Monoclinic MgZn4CdTe6 from first principles

This crystal was built from MgZn5O6 (C2; itself made from ZnO by substitution) by replacing 20% of the Zn by Cd in an ordered pattern, then replacing O by Te.

How was it computed?
Structure relaxed by PBEsol in the program VASP. Also run on that structure: the hybrid PBE0@PBE (GPAW). Relaxed separately: the machine-learned potential MACE-MPA-0.

Computing times, on virtual CPUs of a shared server
Method | k-points | One run
PBEsol (VASP) | 5×5×3 | not given
rSCAN (VASP) | 5×5×3 | not given
PBE0@PBE (GPAW) | 3×3×2 | 5 min on 6 CPUs
MACE-MPA-0 | n/a | under 1 s on 1 CPU
One run is the wall time to compute the 12-atom cell from scratch, at fixed geometry with those k-points, plus any analysis of its bands, orbitals and charges, which differs between methods.

Spin-orbit coupling is left out of the properties listed below, though the crystal holds Te.

Where are the atoms?
The crystal is monoclinic (C2). Its primitive cell in extended XYZ format, in Å:
12
Lattice="6.9337 -3.1137 0.0087 6.9337 3.1137 0.0087 -2.763 0 8.2868" pbc="T T T"
Te 9.11 -1.482 0.733
Te 1.995 -1.482 7.571
Te 4.867 1.406 6.202
Te 7.717 -1.494 4.875
Te 3.387 -1.494 3.429
Te 6.237 1.406 2.102
Mg 5.552 -3.096 4.152
Cd 6.934 -3.105 0.009
Zn 6.971 0.001 6.925
Zn 2.753 -0.001 5.518
Zn 8.352 -0.001 2.786
Zn 4.133 0.001 1.379

What does the calculation predict?
Property | Method and value
Band gap (eV) | PBEsol gives 1.23, PBE0@PBE gives 2.84
Formation energy (eV/atom) | PBEsol gives −0.458, MACE-MPA-0 gives −0.555
Volume per atom (Å³) | PBEsol gives 29.83, MACE-MPA-0 gives 31.70
Bulk modulus (GPa) | MACE-MPA-0 gives 42
Harmonic-mean electron mass (m_e) | PBEsol gives 0.093
Harmonic-mean hole mass (m_e) | PBEsol gives 0.21

In PBEsol the gap is direct; the valence edge is mainly Te p; the conduction edge is mainly Te s and Zn s.

What is known of its stability?
At 0 K, MACE-MPA-0 finds no imaginary vibration at the zone centre.